Orthorhombic YCoGa2 from first principles

YCoGa2 was derived from YNiIn2 (Cmcm) by replacing Ni by Co, then replacing In by Ga.

The geometry is from r2SCAN (500 eV cutoff) under symmetry constraints. Values from the hybrid HSE06, PBEsol and the machine-learned potential MACE-MPA-0 follow a separate relaxation.

Computing times, on virtual CPUs of a shared AMD EPYC server
Method | k-points | One run
r2SCAN | 10×10×5 | 77 s on 1 CPU
PBEsol | 10×10×5 | 55 s on 1 CPU
r2SCAN (second run) | 10×10×5 | 63 s on 1 CPU
HSE06 | 8×8×4 | 59 s on 6 CPUs
MACE-MPA-0 | n/a | under 1 s on 1 CPU
One run is the wall time to compute the 8-atom cell from scratch, at fixed geometry with those k-points, plus any analysis of its bands, orbitals and charges, which differs between methods.

The properties listed below are for a state with no moment on Co. HSE06 tends to make a metal's bands too wide and its moments too large, so a GGA is often nearer to measurement. The density of states is a broadened average over interpolated bands, and can be 20% or more from the value at the Fermi level itself.

Property | r2SCAN | HSE06 | PBEsol | MACE-MPA-0
Formation energy (eV/atom) | −0.519 | −0.427 | −0.582 | −0.559
Volume per atom (Å³) | 17.14 | 17.13 | 16.69 | 17.21
Bulk modulus (GPa) | n/a | n/a | 102 | 86
Density of states at E_F (states/eV per atom) | 0.77 | 0.56 | 0.82 | n/a
Shear modulus (GPa) | n/a | n/a | 39 | 45
Debye temperature from elasticity (K) | n/a | n/a | 306 | 326
Highest phonon at Γ (cm⁻¹) | 241 | 230 | 240 | 202

It has no band gap in r2SCAN. It has none in HSE06 either.

At 0 K, r2SCAN finds no imaginary vibration at the zone centre.

{"space_group": "Cmcm (No. 63)", "abc_angstrom": [4.003, 10.175, 6.733], "angles": [90, 90, 90], "sites": [["Co", "4c", 0, 0.2131, 0.25], ["Y", "4c", 0, 0.0646, 0.75], ["Ga", "8f", 0, 0.6552, 0.0556]]}